Relaxed structures: HfSn3S4Se4

Sheets with different numbers of layers were taken from layered HfSn3S4Se4, stacked as in the bulk. Each sheet stands free in vacuum, and its atoms and in-plane lattice relaxed.

A sheet of HfSn3S4Se4 (Pm), 1 layer, relaxed in PBE+D3(BJ) (VASP):
12
Lattice="12.9474 0 0 0 3.7268 0 0 0 16.2412" pbc="T T F"
Se 8.639 0 6.447
S 5.398 1.863 6.638
S 2.177 0 6.687
S 11.936 1.863 6.679
Hf 6.415 0 8.048
Sn 3.248 1.863 8.144
Sn 9.701 1.863 8.076
Sn 0.017 0 8.151
S 4.358 0 9.558
Se 10.748 0 9.725
Se 7.464 1.863 9.673
Se 1.109 1.863 9.791

A sheet of HfSn3S4Se4 (Pm), 2 layers, relaxed in PBE+D3(BJ) (VASP):
24
Lattice="12.9549 0 0 0 3.7282 0 0 0 22.1905" pbc="T T F"
Se 8.59 0 6.449
S 11.916 1.864 6.616
S 2.18 0 6.66
S 5.402 1.864 6.672
Sn 9.69 1.864 8.046
Hf 6.397 0 8.111
Sn 12.948 0 8.081
Sn 3.241 1.864 8.127
S 4.324 0 9.57
Se 10.749 0 9.68
Se 1.068 1.864 9.731
Se 7.472 1.864 9.703
Se 2.064 0 12.457
S 8.602 0 12.611
S 5.365 1.864 12.592
S 11.833 1.864 12.646
Sn 6.42 0 14.043
Hf 12.818 0 14.095
Sn 3.156 1.864 14.053
Sn 9.653 1.864 14.084
S 10.728 0 15.533
Se 4.236 0 15.673
Se 0.925 1.864 15.695
Se 7.491 1.864 15.695
